Computed properties of Mg4AgAu3 (Im-3m)

Mg4AgAu3 was built from MgAu (Pm-3m) by replacing 25% of the Au by Ag in an ordered pattern.

The geometry is from PBEsol (VASP, 450 eV cutoff) under symmetry constraints. Values from the machine-learned potential SevenNet-l3i5 follow a separate relaxation.

Computing times, on virtual CPUs of a shared server
Method | k-points | One run
PBEsol (VASP) | 8×8×8 | 69 s on 1 CPU
r2SCAN (VASP) | 8×8×8 | 3.9 min on 1 CPU
SevenNet-l3i5 | n/a | under 1 s on 1 CPU
One run is the wall time to compute the 8-atom cell from scratch, at fixed geometry with those k-points, plus any analysis of its bands, orbitals and charges, which differs between methods.

The density of states is a broadened average over interpolated bands, and can be 20% or more from the value at the Fermi level itself. PBEsol: This metal's shear constants change too much with the k-mesh or smearing to give.

data_Mg4AgAu3
_symmetry_space_group_name_H-M 'Im-3m'
_symmetry_Int_Tables_number 229
_cell_length_a 6.518
_cell_length_b 6.518
_cell_length_c 6.518
_cell_angle_alpha 90
_cell_angle_beta 90
_cell_angle_gamma 90
loop_
_atom_site_label
_atom_site_fract_x
_atom_site_fract_y
_atom_site_fract_z
Mg1 0.25 0.25 0.25
Ag1 0 0 0
Au1 0 0 0.5

Property | Method and value
Formation energy (eV/atom) | PBEsol gives −0.522, SevenNet-l3i5 gives −0.521
Volume per atom (Å³) | PBEsol gives 17.31, SevenNet-l3i5 gives 18.18
Bulk modulus (GPa) | PBEsol gives 89, SevenNet-l3i5 gives 78
Density of states within 0.4 eV of E_F (states/eV per atom) | PBEsol gives 0.29

It has no band gap in PBEsol.

At 0 K, PBEsol finds no imaginary vibration at the zone centre. Its PBEsol energy of mixing from MgAu and MgAg in the Pm-3m structure is −5 meV/atom.